Relaxed structures from a DFT study of C on Al's site in LaAlO3 (R-3c)

They can include metastable forms and reference structures, such as a clean host or a free molecule. Learned potentials proposed many of the starting structures, and made any amorphous part.

A periodic cell (Al39CLa40O120, atomic moments summing to 0.7 μB), relaxed in r2SCAN:
200
Lattice="-2.6844 -4.6495 13.1107 8.0532 7.7492 8.7405 -13.4219 1.5498 4.3702" pbc="T T T"
La -0.059 0.006 3.13
La -5.366 0.012 3.261
O -2.89 -0.031 3.341
O -1.274 2.175 3.288
O 1.436 2.526 3.342
Al -2.695 1.545 4.372
Al -8.055 1.554 4.369
O -9.48 0.903 5.446
O -1.434 0.629 5.483
O -6.794 0.653 5.471
O -4.119 0.943 5.48
O 1.273 0.911 5.46
La -5.366 3.095 5.454
O -2.521 3.109 5.452
La 0.004 3.08 5.456
O 2.889 3.091 5.486
Al -5.364 0.001 6.55
Al 0.006 -0.011 6.534
Al -2.68 4.645 6.548
Al 2.706 4.653 6.56
O -6.628 -0.929 7.632
O -3.926 -0.648 7.605
La -2.686 1.537 7.635
O -10.96 1.551 7.561
La -8.032 1.564 7.648
O -9.317 3.723 7.637
O -3.944 3.723 7.642
O 1.432 3.721 7.64
O -6.626 3.986 7.626
O -1.262 3.999 7.644
O -1.24 -0.956 7.665
O -9.313 -0.634 7.655
O -5.527 1.529 7.672
O -0.159 1.53 7.654
O 4.129 4.042 7.657
La 5.441 6.288 7.731
Al -2.692 -1.555 8.746
Al -8.054 -1.547 8.744
Al -10.745 3.102 8.735
Al -5.371 3.093 8.733
Al 0.008 3.089 8.73
O -4.15 -2.149 9.777
O -13.254 -0.01 9.823
La -10.756 0.008 9.827
O -7.875 0.011 9.818
La -5.359 0.006 9.836
O -2.525 0.004 9.798
La -0.019 0.012 9.825
O -9.481 2.162 9.794
O -4.102 2.207 9.846
O 1.26 2.178 9.835
O -6.794 2.482 9.83
O -1.416 2.454 9.832
La -2.664 4.605 9.803
O 0.161 4.641 9.81
La 2.694 4.632 9.813
La -8.051 4.677 9.849
O -5.221 4.659 9.799
O -1.407 6.835 9.824
O 1.248 7.114 9.812
O -1.452 -2.516 9.914
O 3.89 6.81 9.85
O 6.507 7.053 9.925
Al -2.681 1.516 10.928
Al -8.051 1.553 10.909
Al -5.314 6.15 10.894
Al 0.041 6.17 10.899
Al 5.318 6.166 10.963
O -4.049 -3.695 11.9
La -2.521 7.63 11.945
O -10.913 -1.553 12.015
La -8.049 -1.552 12.023
O -5.566 -1.527 12.009
O -9.314 0.64 11.999
O -3.947 0.616 12.008
O 1.409 0.571 11.985
O -11.992 0.909 12.002
O -6.634 0.937 12.016
O -1.246 0.884 11.992
La -10.74 3.09 12.007
O -8.21 3.126 11.99
La -5.358 3.084 12.019
O -2.825 3.074 12.032
La -0.002 3.081 12.014
O 2.516 3.056 12.041
O 4.089 5.244 12.021
O -6.587 5.347 12.043
O -1.255 5.287 11.996
O -3.923 5.527 11.989
O 1.431 5.532 11.994
O -0.109 7.726 12.016
La -2.739 -1.675 12.088
O -0.212 -1.661 12.083
O -5.378 7.811 12.135
C -4.795 8.844 12.866
Al -10.736 0.006 13.097
Al -5.377 0.001 13.109
Al -0.009 -0.01 13.111
Al -2.678 4.635 13.109
Al 2.683 4.639 13.105
Al -8.06 4.657 13.106
O -4.139 8.371 13.998
La -5.244 -3.183 14.141
O 0.182 1.584 14.148
O -7.892 -3.099 14.187
O -9.48 -0.914 14.195
O -4.119 -0.891 14.214
O -12.164 -0.604 14.202
O -6.807 -0.603 14.205
O -10.568 1.546 14.185
La -2.685 1.539 14.188
La 2.68 1.541 14.202
La -8.057 1.551 14.193
O -5.205 1.566 14.184
O -6.782 3.743 14.188
O -1.415 3.747 14.198
O 3.947 3.739 14.217
O -9.478 3.994 14.2
O -4.102 4.022 14.207
O 1.268 4.031 14.208
O -7.924 6.161 14.23
La -5.426 6.15 14.238
O -2.498 6.206 14.18
La 0.042 6.187 14.204
O 2.837 6.214 14.174
La 5.373 6.195 14.2
O -2.463 -2.967 14.277
O -1.4 -0.555 14.255
Al -13.353 -1.539 15.245
Al -8.036 -1.561 15.281
Al -2.673 -1.507 15.329
Al -10.742 3.076 15.288
Al -5.368 3.088 15.292
Al 0 3.096 15.282
Al -2.615 7.718 15.292
O -3.982 6.865 16.287
O -9.329 -2.463 16.371
O -12.018 -2.222 16.365
O -6.642 -2.192 16.391
La -10.717 -0.011 16.394
O -8.218 -0.011 16.395
La -5.38 -0.027 16.37
O -2.878 0.004 16.411
La 0.014 0.012 16.397
O -6.639 2.18 16.373
O -1.269 2.175 16.362
O -9.326 2.438 16.385
O 1.416 2.427 16.352
O -3.951 2.467 16.387
La -8.064 4.63 16.395
O -5.535 4.644 16.383
La -2.679 4.634 16.379
O -0.162 4.642 16.39
La 2.681 4.648 16.378
O 5.219 4.624 16.417
O -6.665 7.071 16.419
O -14.736 -2.733 16.459
Al -8.053 1.543 17.475
Al -2.688 1.547 17.476
Al 2.681 1.555 17.491
Al -5.378 6.205 17.472
O -10.584 -1.54 18.549
O 2.79 3.132 18.5
O -4.089 5.301 18.53
La -13.458 -1.528 18.598
O -6.792 0.645 18.577
O -1.413 0.63 18.563
O -12.152 0.663 18.591
O -9.473 0.917 18.582
O -4.104 0.931 18.59
O 1.271 0.916 18.572
O -7.897 3.098 18.563
La -5.37 3.095 18.562
O -2.514 3.106 18.554
La 0.009 3.088 18.574
O 1.233 5.297 18.575
O -6.776 5.547 18.598
O -1.428 5.58 18.571
Al -2.683 4.654 19.648
Al 2.643 4.674 19.624
Al -10.735 -0.007 19.668
Al -8.053 4.639 19.671
La -8.049 1.545 20.737
La -2.681 1.545 20.737
O -3.963 3.732 20.726
O 1.388 3.722 20.738
La -5.373 6.18 20.733
O -10.852 1.524 20.81
O -5.535 1.532 20.776
O -0.179 1.545 20.752
O -9.314 3.716 20.758
O -6.64 3.987 20.76
O -1.281 4.011 20.752
Al -5.374 3.098 21.84
Al -0.008 3.095 21.846
La -2.65 4.647 22.912
La -8.111 4.655 22.945
O -5.194 4.659 22.934
O -9.434 2.278 23.04
O -6.776 2.472 22.968

A periodic cell (Al15CLa16O48, charge +1), relaxed in r2SCAN:
80
Lattice="-5.3688 3.0997 8.7405 -5.3688 -3.0997 -8.7405 0 -6.1993 8.7405" pbc="T T T"
La -5.368 -3.098 -5.699
Al -5.359 -6.196 -4.339
Al -8.054 -1.559 -4.34
Al -2.689 -1.544 -4.341
O -5.234 -4.665 -3.244
O -6.792 -2.425 -3.238
O -4.069 -2.195 -3.231
Al -5.369 -3.1 -2.206
O -6.659 -3.994 -1.095
O -3.959 -3.77 -1.086
O -5.5 -1.548 -1.083
La -5.356 -6.13 -1.035
La -7.999 -1.593 -1.035
La -2.753 -1.576 -1.037
O -6.794 -5.549 1.093
O -4.082 -5.236 1.13
O -7.868 -3.133 1.114
La -5.371 -3.101 1.104
O -2.525 -3.104 1.086
O -4.149 -0.913 1.119
O -6.777 -0.632 1.097
O -5.166 -7.622 1.175
O -9.394 -1.005 1.185
O -1.541 -0.655 1.192
Al -5.368 -6.16 2.215
Al -8.02 -1.569 2.213
Al -2.717 -1.569 2.214
La -8.043 -4.649 3.222
La -2.685 -4.64 3.226
La -5.375 -0.004 3.218
O -6.662 -7.097 3.305
O -5.557 -4.643 3.285
O -3.949 -2.498 3.265
O -6.609 -2.175 3.275
O -1.269 -2.23 3.309
O -8.179 0.009 3.315
O -3.946 -6.796 3.355
O -9.28 -2.489 3.352
O -2.885 -0.029 3.366
Al -5.367 -3.099 4.36
La -5.386 -6.264 5.428
O -4.138 -4.028 5.439
O -5.167 -1.564 5.431
La -8.102 -1.502 5.431
La -2.621 -1.537 5.428
O -7.942 -6.17 5.479
O -2.478 -6.2 5.507
O -9.495 -4.044 5.509
O -1.407 -3.792 5.495
O -6.784 -3.683 5.45
O -6.74 0.676 5.481
O -4.117 0.959 5.523
Al -7.985 -4.579 6.454
Al -2.774 -4.628 6.454
Al -5.343 -0.09 6.453
O -3.904 -5.569 7.641
O -6.717 -5.31 7.645
O -6.612 -0.835 7.636
O -3.973 -0.602 7.649
O -9.562 -5.694 7.706
O -1.039 -5.441 7.715
O -2.784 -3.171 7.654
O -8.244 -3.147 7.657
La -5.364 -3.096 7.667
O -5.52 1.815 7.715
Al -5.378 -6.188 8.742
Al -2.688 -1.564 8.744
Al -8.039 -1.546 8.744
O -5.195 -4.636 9.778
O -6.788 -2.473 9.785
O -4.115 -2.178 9.791
La -8.144 -4.686 9.861
La -2.614 -4.711 9.864
La -5.351 0.088 9.866
Al -5.369 -3.101 10.832
O -6.648 -3.995 11.973
O -3.958 -3.764 11.979
O -5.504 -1.552 11.984
La -5.368 -3.099 13.898
C -5.374 -3.107 16.564

A periodic cell (Al39CLa40O120, charge +1), relaxed in r2SCAN:
200
Lattice="-2.6844 -4.6495 13.1107 8.0532 7.7492 8.7405 -13.4219 1.5498 4.3702" pbc="T T T"
La -0.001 0.002 3.039
La -5.381 0.011 3.263
O -2.893 -0.013 3.317
O -1.289 2.194 3.267
O 1.426 2.499 3.315
Al -2.685 1.547 4.371
Al -8.065 1.553 4.365
La -2.662 -1.524 5.431
O -6.762 0.652 5.432
La -5.368 3.086 5.443
O -2.527 3.11 5.444
La 0.002 3.071 5.44
O -1.421 0.652 5.467
O -9.426 0.889 5.476
O -4.094 0.925 5.489
O 1.286 0.916 5.478
O 2.866 3.101 5.465
Al -5.363 0 6.543
Al 0.006 0.003 6.518
Al 2.683 4.644 6.541
O -6.635 -0.921 7.624
O -1.261 -0.914 7.646
O -5.532 1.534 7.646
La -2.681 1.545 7.623
O -0.154 1.544 7.644
La -8.057 1.554 7.63
O -9.322 3.741 7.631
O -3.957 3.735 7.622
O 1.421 3.744 7.637
O -6.638 3.997 7.631
O -1.273 4.005 7.643
O 4.108 4.002 7.64
O -3.957 -0.656 7.658
O -9.305 -0.635 7.65
O -10.88 1.557 7.652
La 5.303 6.166 7.695
Al -2.68 -1.543 8.739
Al -10.742 3.101 8.741
Al -5.366 3.08 8.72
Al 0.003 3.097 8.722
O -1.421 -2.489 9.827
O -4.09 -2.233 9.845
O -13.266 -0.019 9.843
La -10.747 0.018 9.803
O -7.889 -0.001 9.815
La -5.362 0.016 9.805
O -2.527 -0.008 9.831
La -0.002 0.034 9.796
O -9.455 2.204 9.826
O -4.096 2.176 9.806
O 1.265 2.189 9.817
O -6.773 2.453 9.823
O -1.412 2.451 9.827
La -8.069 4.636 9.807
O -5.202 4.617 9.812
La -2.655 4.631 9.804
O 0.141 4.648 9.817
La 2.668 4.625 9.829
O -1.442 6.835 9.833
O 1.222 7.125 9.795
O 3.867 6.807 9.852
O 6.486 7.081 9.874
Al -5.351 6.118 10.819
Al -8.039 1.547 10.902
Al -2.688 1.556 10.909
Al -0.005 6.197 10.905
Al 5.321 6.184 10.938
La -13.39 -1.524 11.947
O -3.72 -3.882 12.042
O -5.431 -1.638 12.033
O -0.225 -1.617 12.027
O -10.881 -1.548 12.007
La -8.055 -1.534 12.02
O -3.955 0.65 12.004
O 1.402 0.596 11.978
O -9.303 0.658 12.005
O -11.999 0.904 12.007
O -6.619 0.864 11.985
O -1.276 0.903 12.012
La -10.727 3.096 12.001
O -8.152 3.121 11.992
La -5.378 3.089 12.029
O -2.865 3.125 11.984
La -0.005 3.099 12.014
O 2.507 3.081 12.006
O -1.281 5.298 11.998
O 4.097 5.263 12.015
O -6.602 5.411 12.029
O -3.977 5.644 12.02
O 1.416 5.558 11.995
O -0.157 7.75 12.005
O -5.52 8.023 12.043
La -2.682 -1.476 12.066
La -2.63 7.709 12.061
Al -10.721 0.012 13.092
Al -5.365 -0.007 13.109
Al 0.003 0 13.108
Al -2.687 4.648 13.105
Al 2.686 4.646 13.089
Al -8.045 4.657 13.106
La -5.302 -3.151 14.224
O -7.892 -3.103 14.182
O -2.49 -2.954 14.241
O -9.461 -0.91 14.169
O -4.106 -0.851 14.214
O -12.13 -0.623 14.194
O -6.79 -0.637 14.18
O -1.405 -0.554 14.231
O -10.573 1.549 14.182
La 2.683 1.543 14.178
La -8.051 1.552 14.192
O -5.229 1.574 14.17
La -2.696 1.569 14.207
O 0.204 1.566 14.176
O -6.789 3.746 14.179
O -1.41 3.706 14.167
O 3.938 3.727 14.179
O -9.475 3.99 14.184
O -4.106 4.022 14.181
O 1.274 4.026 14.199
O -7.936 6.176 14.21
O -2.467 6.152 14.217
La 0.015 6.202 14.194
O 2.852 6.201 14.187
La -5.359 6.288 14.221
O -4.003 8.292 14.246
Al -13.367 -1.494 15.193
Al -8.052 -1.555 15.269
Al -2.681 -1.502 15.311
Al -10.742 3.084 15.277
Al -5.37 3.116 15.274
Al 0.005 3.097 15.277
Al -2.649 7.723 15.308
O -9.375 -2.445 16.338
La -8.045 4.647 16.347
La 2.662 4.666 16.32
O -14.931 -2.589 16.409
O -12.133 -2.228 16.404
O -6.659 -2.201 16.385
La -10.728 -0.008 16.391
O -8.214 -0.004 16.369
La -5.377 -0.009 16.37
O -2.858 0.006 16.405
La 0.008 -0.005 16.374
O -6.637 2.19 16.363
O -1.258 2.181 16.373
O -9.33 2.446 16.375
O -3.95 2.461 16.372
O 1.429 2.468 16.387
La -2.685 4.647 16.375
O -0.161 4.646 16.369
O 5.216 4.643 16.35
O -5.522 4.653 16.368
O -3.917 6.807 16.422
O -6.63 7.103 16.381
Al -8.053 1.547 17.453
Al -2.689 1.543 17.474
Al 2.681 1.545 17.479
Al -5.366 6.201 17.468
Al -0.014 6.203 17.467
O -10.574 -1.545 18.54
O -7.894 3.092 18.543
La -5.36 3.092 18.548
La -0.027 3.077 18.543
O -6.794 5.558 18.542
La -13.505 -1.587 18.595
O -12.159 0.631 18.552
O -6.793 0.642 18.558
O -1.413 0.643 18.564
O -9.472 0.908 18.562
O -4.108 0.922 18.575
O 1.275 0.912 18.568
O -2.527 3.094 18.566
O 2.872 3.109 18.568
O -4.124 5.266 18.587
O 1.235 5.293 18.558
O -1.435 5.563 18.552
Al -10.751 -0.011 19.644
Al -5.367 -0.003 19.648
Al -8.051 4.648 19.571
Al 2.61 4.67 19.562
Al -2.675 4.651 19.652
La -8.053 1.508 20.688
La -2.68 1.54 20.741
O -0.136 1.556 20.739
O -9.309 3.734 20.718
O -6.624 4.009 20.713
O -1.225 4.02 20.727
O -10.88 1.546 20.756
O -5.536 1.546 20.756
O -3.929 3.738 20.778
O 1.51 3.719 20.764
Al -5.363 3.091 21.849
Al -0.001 3.101 21.846
La -8.049 4.647 22.614
O -6.818 2.479 22.937
La -2.678 4.642 22.918
O -9.444 2.216 22.951
O -5.256 4.657 22.953
C -8.057 4.65 25.264

A periodic cell (Al15CLa16O48, atomic moments summing to 0.7 μB), relaxed in r2SCAN:
80
Lattice="-5.3688 3.0997 8.7405 -5.3688 -3.0997 -8.7405 0 -6.1993 8.7405" pbc="T T T"
La -5.359 -3.166 -5.638
Al -8.045 -1.565 -4.364
Al -2.696 -1.556 -4.362
O -5.274 -4.58 -3.333
O -6.774 -2.339 -3.253
O -4.087 -2.135 -3.258
Al -5.371 -3.009 -2.216
La -5.407 -5.916 -1.182
O -6.708 -3.906 -1.117
O -3.984 -3.797 -1.135
O -5.504 -1.548 -1.052
La -8.155 -1.601 -1.004
La -2.526 -1.537 -1.018
C -5.175 -8.236 -0.459
Al -2.695 -4.676 0.009
Al -5.362 -0.016 0
O -5.186 -7.835 0.841
O -2.563 -3.085 1.021
O -6.763 -5.536 1.109
O -4.125 -5.242 1.139
O -7.911 -3.123 1.082
La -5.372 -3.053 1.079
O -6.78 -0.64 1.106
O -9.399 -0.972 1.237
O -4.168 -0.881 1.18
O -1.553 -0.639 1.19
Al -5.375 -6.111 2.217
Al -8.025 -1.589 2.227
Al -2.717 -1.58 2.211
O -6.621 -7.178 3.176
O -3.96 -6.925 3.172
La -2.637 -4.647 3.25
O -6.601 -2.251 3.229
O -1.25 -2.291 3.231
La -8.09 -4.656 3.266
O -3.937 -2.545 3.271
La -5.374 -0.009 3.283
O -5.548 -4.714 3.39
O -9.276 -2.527 3.363
O -8.15 -0.051 3.359
O -2.855 -0.081 3.399
Al -5.381 -3.111 4.381
Al -0.008 -3.125 4.384
O -7.965 -6.134 5.423
O -2.513 -6.135 5.437
O -5.224 -1.51 5.376
La -2.686 -1.492 5.447
La -5.399 -6.242 5.49
O -4.175 -3.977 5.542
O -6.831 -3.661 5.489
O -1.466 -3.696 5.475
La -8.074 -1.502 5.456
O -6.782 0.683 5.474
O -4.078 0.911 5.501
O -9.538 -3.985 5.582
Al -8.042 -4.586 6.535
Al -2.742 -4.59 6.501
Al -5.378 -0.059 6.537
O -6.657 -5.336 7.609
O -6.689 -1.028 7.576
O -3.968 -0.789 7.613
O -9.415 -5.643 7.734
O -3.848 -5.59 7.675
O -1.008 -5.366 7.677
O -2.766 -3.174 7.717
La -5.37 -3.081 7.68
O -5.506 1.337 7.673
O -8.242 -3.192 7.763
Al -2.703 -1.58 8.764
La -2.677 -4.716 9.849
O -5.255 -4.621 9.773
La -5.361 0.144 9.775
La -7.989 -4.692 9.869
O -6.802 -2.431 9.885
O -4.104 -2.186 9.865
Al -5.36 -3.095 10.922
O -6.642 -4.033 12.005
O -3.95 -3.828 11.986
O -5.483 -1.632 12.118
La -5.354 -3.172 14.179

A periodic cell (Al15CLa16O48, atomic moments summing to 0.7 μB), relaxed in r2SCAN:
80
Lattice="-5.3688 3.0997 8.7405 -5.3688 -3.0997 -8.7405 0 -6.1993 8.7405" pbc="T T T"
C -5.444 -3.006 -8.016
La -5.385 -3.107 -5.268
O -5.348 -4.595 -3.354
O -4.127 -2.198 -3.274
O -6.804 -2.334 -3.155
Al -5.379 -3.107 -2.123
O -3.941 -3.871 -1.18
La -5.398 -6.331 -1.134
O -6.608 -4.058 -1.05
La -8.171 -1.488 -1.11
La -2.56 -1.477 -1.109
O -5.427 -1.634 -0.956
Al -5.375 -0.015 -0.013
O -5.401 -7.834 0.973
La -5.356 -3.13 1.037
O -8.101 -2.963 0.954
O -2.608 -2.974 0.957
O -4.146 -5.347 1.071
O -6.875 -0.607 1.076
O -1.287 -0.471 1.113
O -6.805 -5.453 1.22
O -4.074 -0.761 1.212
O -9.722 -0.581 1.248
Al -7.982 -1.598 2.25
Al -5.387 -6.189 2.253
Al -2.727 -1.597 2.255
O -3.967 -7.056 3.115
O -6.583 -2.387 3.107
O -1.225 -2.309 3.116
O -6.625 -7.167 3.266
La -8.097 -4.678 3.28
La -2.656 -4.698 3.279
O -9.304 -2.46 3.255
O -3.921 -2.544 3.28
La -5.371 0.045 3.28
O -5.39 -4.769 3.419
O -8.083 -0.126 3.388
O -2.721 -0.119 3.399
Al -8.061 1.535 4.341
Al -5.371 -3.118 4.354
Al -2.695 1.539 4.352
O -7.987 -6.119 5.291
O -2.734 -6.125 5.287
O -5.345 -1.464 5.289
O -6.824 -3.696 5.423
O -1.492 -3.692 5.375
O -4.118 0.923 5.431
La -5.368 -6.217 5.5
O -9.497 -3.861 5.538
La -8.079 -1.551 5.513
La -2.699 -1.553 5.5
O -6.817 0.774 5.54
O -4.159 -3.86 5.596
Al -8.021 -4.634 6.512
Al -2.736 -4.636 6.507
Al -5.377 -0.052 6.518
O -1.35 -5.371 7.382
O -6.574 -5.405 7.502
O -3.936 -0.847 7.495
O -9.181 -5.539 7.555
La -5.379 -3.109 7.646
O -6.639 -1 7.6
O -3.945 -5.589 7.654
O -8.089 -3.171 7.736
O -5.416 1.302 7.709
O -2.728 -3.178 7.751
Al -8.062 -1.557 8.716
Al -2.691 -1.551 8.724
O -5.352 -4.582 9.716
La -8.061 -4.642 9.772
La -2.751 -4.614 9.793
O -4.118 -2.182 9.822
La -5.373 0 9.762
O -6.813 -2.31 9.934
Al -5.385 -3.102 10.935
O -3.938 -3.913 11.867
O -6.649 -4.038 11.991
O -5.403 -1.644 12.121
Al -5.38 -0.015 13.077
La -5.369 -3.1 14.369

A periodic cell (Al15CLa16O48, charge +1), relaxed in r2SCAN:
80
Lattice="-5.3688 3.0997 8.7405 -5.3688 -3.0997 -8.7405 0 -6.1993 8.7405" pbc="T T T"
La -5.442 -3.065 -5.585
Al -5.364 -6.186 -4.364
Al -2.701 -1.551 -4.359
O -5.185 -4.686 -3.255
O -6.713 -2.436 -3.323
O -4.02 -2.259 -3.251
Al -5.3 -3.138 -2.213
La -7.802 -1.683 -1.185
O -6.674 -3.941 -1.127
O -3.964 -3.75 -1.052
O -5.448 -1.536 -1.119
La -5.448 -6.294 -1.026
La -2.703 -1.449 -1.014
C -10.085 -0.533 -0.369
Al -2.703 -4.646 -0.003
O -9.59 -0.872 0.773
O -6.763 -5.524 1.03
O -7.878 -3.076 1.13
La -5.328 -3.131 1.089
O -2.542 -3.112 1.107
O -4.128 -0.896 1.074
O -6.81 -0.676 1.1
O -5.155 -7.648 1.205
O -4.05 -5.265 1.165
O -1.499 -0.694 1.225
Al -5.375 -6.158 2.214
Al -2.726 -1.56 2.22
Al -7.94 -1.595 2.26
La -8.071 -4.691 3.246
O -4.003 -2.454 3.235
O -9.38 -2.389 3.179
O -8.276 0.022 3.18
O -6.722 -7.048 3.265
O -5.589 -4.613 3.262
La -2.693 -4.639 3.283
O -1.326 -2.215 3.349
La -5.341 0.039 3.259
O -2.903 0.005 3.348
O -4.003 -6.787 3.397
O -6.651 -2.147 3.388
Al -5.357 -3.09 4.377
La -5.325 -6.22 5.441
O -9.421 -4.044 5.441
O -4.056 -4.03 5.372
La -2.63 -1.578 5.438
O -6.701 0.66 5.437
O -7.881 -6.19 5.52
O -2.538 -6.232 5.511
O -1.379 -3.777 5.469
O -6.707 -3.712 5.521
O -5.12 -1.577 5.488
La -8.079 -1.512 5.49
O -4.064 0.942 5.583
Al -7.948 -4.594 6.48
Al -2.726 -4.618 6.536
Al -5.323 -0.092 6.499
O -4.075 -5.478 7.609
O -2.913 -2.992 7.575
O -6.656 -0.843 7.613
O -9.549 -5.755 7.717
O -6.76 -5.318 7.719
O -1.445 -5.186 7.671
O -8.282 -3.159 7.662
La -5.346 -3.117 7.684
O -4.019 -0.545 7.757
O -5.502 1.753 7.754
Al -5.402 -6.169 8.763
Al -2.71 -1.525 8.751
La -2.55 -4.737 9.776
O -6.742 -2.432 9.774
O -5.225 -4.655 9.866
La -8.095 -4.6 9.868
O -4.072 -2.197 9.878
La -5.45 -0.065 9.884
Al -5.363 -3.112 10.918
O -6.704 -3.963 11.994
O -5.525 -1.532 12.001
O -4.032 -3.736 12.111
Al -2.709 -4.628 13.13
La -5.443 -3.069 14.136

A periodic cell (Al15CLa16O48, charge +1), relaxed in HSE06:
80
Lattice="-5.3688 3.0997 8.7405 -5.3688 -3.0997 -8.7405 0 -6.1993 8.7405" pbc="T T T"
La -5.359 -3.187 -5.599
Al -8.045 -1.564 -4.359
Al -2.7 -1.551 -4.364
O -5.25 -4.591 -3.323
O -6.781 -2.366 -3.25
O -4.094 -2.119 -3.248
Al -5.37 -3.017 -2.215
La -5.374 -5.912 -1.188
O -6.682 -3.965 -1.123
O -3.983 -3.794 -1.128
La -8.129 -1.627 -1.008
O -5.539 -1.559 -1.05
La -2.556 -1.57 -1.025
C -5.206 -8.462 -0.378
Al -5.364 -0.017 -0.003
O -5.146 -7.873 0.754
O -2.544 -3.089 1.02
O -6.759 -5.588 1.101
O -4.149 -5.251 1.132
O -7.873 -3.13 1.076
La -5.368 -3.045 1.093
O -6.781 -0.622 1.107
O -9.4 -0.984 1.225
O -4.164 -0.89 1.164
O -1.547 -0.616 1.211
Al -8.028 -1.58 2.22
Al -2.715 -1.572 2.21
Al -5.387 -6.075 2.261
O -6.603 -7.204 3.177
O -3.964 -6.906 3.171
La -2.635 -4.641 3.241
O -6.603 -2.22 3.235
La -8.1 -4.642 3.26
O -3.939 -2.556 3.256
O -1.259 -2.284 3.259
La -5.375 -0.017 3.286
O -5.584 -4.692 3.395
O -9.281 -2.539 3.354
O -2.882 -0.078 3.405
O -8.186 -0.041 3.353
Al -5.385 -3.092 4.376
O -7.936 -6.126 5.431
O -2.496 -6.127 5.435
La -8.063 -1.485 5.438
O -5.195 -1.495 5.372
La -2.692 -1.495 5.442
La -5.403 -6.245 5.495
O -4.19 -3.977 5.523
O -1.451 -3.698 5.525
O -6.825 -3.617 5.49
O -6.789 0.677 5.467
O -4.077 0.942 5.519
O -9.536 -4.008 5.588
Al -7.998 -4.557 6.499
Al -2.792 -4.585 6.474
Al -5.378 -0.051 6.538
O -6.663 -5.317 7.609
O -6.687 -1.054 7.566
O -3.95 -0.778 7.615
O -3.847 -5.62 7.656
O -0.94 -5.374 7.72
O -2.779 -3.208 7.73
La -5.36 -3.071 7.678
O -5.548 1.326 7.682
O -9.487 -5.669 7.753
O -8.28 -3.212 7.765
Al -8.062 -1.583 8.749
Al -2.694 -1.598 8.766
O -5.24 -4.616 9.768
La -5.362 0.145 9.778
La -7.949 -4.683 9.886
La -2.713 -4.713 9.871
O -6.81 -2.446 9.88
O -4.106 -2.171 9.871
Al -5.36 -3.089 10.919
O -6.637 -4.045 11.998
O -3.943 -3.807 11.993
O -5.508 -1.632 12.121
Al -5.376 -0.031 13.131
La -5.361 -3.179 14.136

A periodic cell (Al15CLa16O48, net moment 1 μB), relaxed in HSE06:
80
Lattice="-5.3688 3.0997 8.7405 -5.3688 -3.0997 -8.7405 0 -6.1993 8.7405" pbc="T T T"
La -5.445 -3.081 -5.611
Al -5.373 -6.184 -4.363
O -5.171 -4.608 -3.359
O -6.766 -2.414 -3.258
O -4.072 -2.154 -3.24
Al -5.315 -3.126 -2.206
La -7.896 -1.661 -1.151
O -6.619 -4.049 -1.135
O -3.908 -3.767 -1.131
La -5.434 -6.325 -1.022
O -5.5 -1.592 -1.044
La -2.635 -1.447 -1.006
C -10.197 -0.486 -0.222
Al -2.7 -4.641 -0.001
O -9.566 -0.922 0.924
O -2.525 -3.055 1.031
O -7.858 -3.045 1.034
O -5.159 -7.57 1.122
O -6.806 -5.498 1.116
La -5.342 -3.111 1.08
O -6.853 -0.571 1.092
O -4.085 -5.174 1.172
O -4.196 -0.897 1.155
O -1.585 -0.605 1.227
Al -5.373 -6.151 2.215
Al -7.981 -1.582 2.199
Al -2.737 -1.56 2.223
La -8.072 -4.692 3.248
O -9.318 -2.502 3.195
O -3.949 -2.545 3.25
O -6.677 -7.141 3.255
O -3.964 -6.82 3.311
La -2.686 -4.649 3.286
O -6.604 -2.175 3.254
O -1.266 -2.224 3.258
O -8.281 -0.036 3.272
La -5.351 0.032 3.256
O -5.593 -4.675 3.356
O -2.916 -0.054 3.418
Al -2.707 -7.735 4.378
Al -5.376 -3.08 4.372
O -7.866 -6.124 5.427
O -2.546 -6.144 5.388
O -5.161 -1.483 5.383
La -5.333 -6.23 5.453
O -9.5 -4.029 5.541
O -4.144 -3.98 5.491
O -1.45 -3.664 5.451
O -6.803 -3.597 5.499
La -2.651 -1.55 5.455
La -8.085 -1.473 5.47
O -6.763 0.715 5.535
O -4.103 1.01 5.556
Al -7.965 -4.588 6.488
Al -2.726 -4.619 6.526
Al -5.319 -0.048 6.522
O -1.378 -5.245 7.536
O -3.999 -5.594 7.617
O -6.665 -5.307 7.616
O -6.599 -0.936 7.624
O -3.935 -0.65 7.629
O -9.407 -5.898 7.727
O -8.283 -3.208 7.739
La -5.345 -3.113 7.679
O -2.89 -3.096 7.688
O -5.442 1.583 7.828
Al -2.69 -1.542 8.744
Al -5.396 -6.179 8.753
La -2.566 -4.706 9.766
O -5.195 -4.602 9.783
O -6.789 -2.42 9.849
La -8.12 -4.616 9.855
O -4.117 -2.118 9.877
La -5.432 -0.053 9.883
Al -5.365 -3.115 10.928
O -6.659 -4.055 11.985
O -3.978 -3.758 12.031
O -5.54 -1.584 12.076
Al -2.707 -4.632 13.123
La -5.43 -3.075 14.219
